Computed properties of Sc2Co2N3Cl3 (P-6m2)

This crystal was modelled from Y2Mn2N3Cl3 (P-6m2; itself made from YMnO3 by substitution) by replacing Y by In, then replacing In by Sc, then replacing Mn by Co.

We optimised the atoms and lattice with plane-wave PBE, keeping the symmetry. We then ran the hybrid HSEsol and r2SCAN on the result. For comparison we relaxed it with the machine-learned potential SevenNet-l3i5.

Computing times, on virtual CPUs of a shared Intel Xeon (Granite Rapids) server
Method | k-points | One run
PBE | 11×11×2 | 2.2 min on 2 CPUs
r2SCAN | 11×11×2 | 4.5 min on 1 CPU
HSEsol | 6×6×1 | 5.3 min on 2 CPUs
SevenNet-l3i5 | n/a | under 1 s on 1 CPU
One run is the wall time to compute the 10-atom cell from scratch, at fixed geometry with those k-points, plus any analysis of its bands, orbitals and charges, which differs between methods.

A machine-learned potential finds that this structure, once disturbed, distorts and gains at least 101 meV per atom. The density of states is a broadened average over interpolated bands, and can be 20% or more from the value at the Fermi level itself. Bulk Sc2Co2N3Cl3 was computed with parallel spins. At its relaxed geometry under PBE, the lower of two antiparallel starts ends about 80 meV per magnetic atom lower, so the moment, gap and stability given are not the ground state's.

Property | Method and value
Formation energy (eV/atom) | PBE gives −0.568, SevenNet-l3i5 gives −0.737
Spin moment per atom (μB) | PBE gives 0.39, HSEsol gives 0.51, r2SCAN gives 0.48
Volume per atom (Å³) | PBE gives 15.25, SevenNet-l3i5 gives 15.76
Bulk modulus (GPa) | SevenNet-l3i5 gives 90
Density of states at E_F (states/eV per atom) | PBE gives 0.79, r2SCAN gives 0.57

It has no band gap in PBE, and the states at the Fermi level are mainly Co d and N p.

At 0 K, SevenNet-l3i5 finds it unstable, with imaginary vibration at the zone centre (down to 153i cm⁻¹).

Hexagonal, P-6m2 (No. 187), with a = 3.517 Å, c = 14.241 Å
N 2h (1/3, 2/3, 0.1402), 1b (0, 0, 1/2)
Cl 2i (2/3, 1/3, 0.3163), 1a (0, 0, 0)
Co 1f (2/3, 1/3, 1/2), 1c (1/3, 2/3, 0)
Sc 2g (0, 0, 0.1902)